Relaxed structures: TiMnFe4

One point defect at a time was put into TiMnFe4: Ti vacancy; Mn vacancy; Fe vacancy. The perfect cell has 24 atoms. Its lattice was held, and the atoms relaxed.

A neutral Ti vacancy in TiMnFe4 (F-43m), 24-atom cell, spin-polarized, relaxed in PBEsol (doubtful):
{"group": "P-43m", "cell": {"a": 6.593}, "sites": [["Fe", "4e", 0.3751, 0.3751, 0.3751], ["Fe", "12i", 0.1242, 0.1242, 0.3743], ["Mn", "4e", 0.247, 0.247, 0.753], ["Ti", "3c", 0, 0.5, 0.5]]}

A neutral Ti vacancy in TiMnFe4 (F-43m), 24-atom cell, spin-polarized, relaxed in r2SCAN (doubtful):
{"group": "P-43m", "cell": {"a": 6.762}, "sites": [["Fe", "4e", 0.3752, 0.3752, 0.3752], ["Fe", "12i", 0.1257, 0.1257, 0.3782], ["Mn", "4e", 0.2547, 0.2547, 0.7453], ["Ti", "3c", 0, 0.5, 0.5]]}

A neutral Mn vacancy in TiMnFe4 (F-43m), 24-atom cell, spin-polarized, relaxed in PBEsol (doubtful):
{"group": "P-43m", "cell": {"a": 6.593}, "sites": [["Fe", "4e", 0.1256, 0.1256, 0.1256], ["Fe", "12i", 0.1253, 0.3746, 0.3746], ["Mn", "3d", 0, 0, 0.5], ["Ti", "4e", 0.2544, 0.2544, 0.7456]]}

A neutral Mn vacancy in TiMnFe4 (F-43m), 24-atom cell, spin-polarized, relaxed in r2SCAN (doubtful):
{"group": "P-43m", "cell": {"a": 6.762}, "sites": [["Fe", "4e", 0.1258, 0.1258, 0.1258], ["Fe", "12i", 0.122, 0.3732, 0.3732], ["Mn", "3d", 0, 0, 0.5], ["Ti", "4e", 0.2466, 0.2466, 0.7534]]}

A neutral Fe vacancy in TiMnFe4 (F-43m), 24-atom cell, spin-polarized, relaxed in PBEsol (doubtful):
{"group": "R3m", "cell": {"a": 9.323, "c": 11.419}, "sites": [["Fe", "9b", 0.0006, 0.5003, 0.6243], ["Fe", "9b", 0.0818, 0.1636, 0.7853], ["Fe", "9b", 0.1626, 0.0813, 0.4653], ["Fe", "18c", 0.0827, 0.4152, 0.7917], ["Mn", "3a", 0, 0, 0.2517], ["Mn", "9b", 0.1691, 0.3383, 0.5826], ["Ti", "3a", 0, 0, 0.9977], ["Ti", "9b", 0.0041, 0.502, 0.0012]]}

A neutral Fe vacancy in TiMnFe4 (F-43m), 24-atom cell, spin-polarized, relaxed in r2SCAN (doubtful):
{"group": "R3m", "cell": {"a": 9.563, "c": 11.712}, "sites": [["Fe", "9b", 0.0841, 0.1682, 0.7786], ["Fe", "9b", 0.1665, 0.0833, 0.4726], ["Fe", "9b", 0.1671, 0.3342, 0.9576], ["Fe", "18c", 0.0832, 0.4159, 0.7915], ["Mn", "3a", 0, 0, 0.2533], ["Mn", "9b", 0.1731, 0.3461, 0.5812], ["Ti", "3a", 0, 0, 0.996], ["Ti", "9b", 0.0102, 0.5051, 0.0025]]}
